Computed properties of Zr2InB (P63/mmc)

This crystal was built from Zr2InC (P63/mmc) by replacing C by B.

How was it computed?
We optimised the atoms and lattice with plane-wave r2SCAN in VASP, keeping the symmetry. We then ran TPSS (VASP) on the result. For comparison we relaxed it with PBEsol (VASP) and the machine-learned potential MACE-MPA-0.

Computing times, on virtual CPUs of a shared Intel Xeon server
Method | k-points | One run
r2SCAN (VASP) | 13×13×3 | not given
r2SCAN (GPAW) | 13×13×3 | 4.2 min on 8 CPUs
PBEsol (VASP) | 13×13×3 | not given
TPSS (VASP) | 13×13×3 | not given
MACE-MPA-0 | n/a | under 1 s on 1 CPU
One run is the wall time to compute the 8-atom cell from scratch, at fixed geometry with those k-points, plus any analysis of its bands, orbitals and charges, which differs between methods.

The density of states is a broadened average over interpolated bands, and can be 20% or more from the value at the Fermi level itself.

Where are the atoms?
The crystal is hexagonal (P63/mmc). Its primitive cell in extended XYZ format, in Å:
8
Lattice="1.7262 -2.99 0 1.7262 2.99 0 0 0 15.3599" pbc="T T T"
B 0 0 7.68
B 0 0 0
Zr 1.726 -0.997 8.979
Zr 1.726 -0.997 14.06
Zr 1.726 0.997 1.299
Zr 1.726 0.997 6.38
In 1.726 -0.997 3.84
In 1.726 0.997 11.52

What is known of its stability?
At 0 K, MACE-MPA-0 finds no imaginary vibration in a supercell of 32 atoms.

What does the calculation predict?
Formation energy (eV/atom): r2SCAN gives −0.532, PBEsol gives −0.462, MACE-MPA-0 gives −0.474
Volume per atom (Å³): r2SCAN gives 19.82, PBEsol gives 19.21, MACE-MPA-0 gives 19.29
Bulk modulus (GPa): MACE-MPA-0 gives 96
Density of states at E_F (states/eV per atom): r2SCAN gives 0.57, PBEsol gives 0.72, TPSS gives 0.69

It has no band gap in r2SCAN, and the states at the Fermi level are mainly Zr d.